Crystal record: LuNbO4 (P4/nbm)

LuNbO4 was built from InNbO4 (Pnc2; itself a constructed crystal) by replacing In by Lu.

We optimised the atoms and lattice with plane-wave r2SCAN in our DFT code, keeping the symmetry. We then ran the hybrid HSE06 (our DFT code) on the result. For comparison we relaxed it with PBEsol (our DFT code).

Computing times, on virtual CPUs of a shared AMD EPYC server
Method | k-points | One run
r2SCAN (our DFT code) | 5×6×5 | 49 s on 1 CPU
PBEsol (our DFT code) | 5×6×5 | 33 s on 1 CPU
r2SCAN+D3(BJ)-ATM (our DFT code) | 5×6×5 | 27 s on 1 CPU
HSE06 (our DFT code) | 3×3×3 | 42 s on 1 CPU
DD-RSH-CAM (our DFT code) | 3×3×3 | 58 s on 1 CPU
HSE06+BSE (VASP) | 5×5×4 | not given
One run is the wall time to compute the 12-atom cell from scratch, at fixed geometry with those k-points, plus any analysis of its bands, orbitals and charges, which differs between methods. One run of DD-RSH-CAM (our DFT code) leaves out the run for its permittivity. The time of a method with +BSE in its name includes its semilocal bands and screening, but not the run whose gap it borrows.

A machine-learned potential finds that this structure, once disturbed, distorts and gains at least 7 meV per atom.

Property | r2SCAN | HSE06 | PBEsol
Band gap (eV) | 3.95 | 5.13 | 3.48
Formation energy (eV/atom) | −3.419 | n/a | −3.192
Volume per atom (Å³) | 11.69 | n/a | 11.52
Mean static permittivity | 22.0 | n/a | 25.1
Harmonic-mean electron mass (m_e) | 3.368 | n/a | n/a
Mean electronic permittivity | 4.73 | n/a | 5.20

In r2SCAN the valence edge is mainly O p; the conduction edge is mainly Nb d.

A sample of this composition has been made, with a cell that fits C2/c (Fulle et al., 2016).

At 0 K, r2SCAN finds no imaginary vibration at the zone centre, though PBEsol finds it unstable against strain.

The crystal is tetragonal (P4/nbm). Its primitive cell in POSCAR format:
LuNbO4
1.0
5.032 0 0
0 5.2794 0
0 0 5.2791
O Nb Lu
8 2 2
Direct
0.2557 0.1919 0.2279
0.7443 0.8081 0.2279
0.7443 0.6919 0.7279
0.2557 0.3081 0.7279
0.2557 0.8081 0.6116
0.7443 0.1919 0.6116
0.7443 0.3081 0.1116
0.2557 0.6919 0.1116
0.5 0 0.4197
0.5 0.5 0.9197
0 0 0.9197
0 0.5 0.4197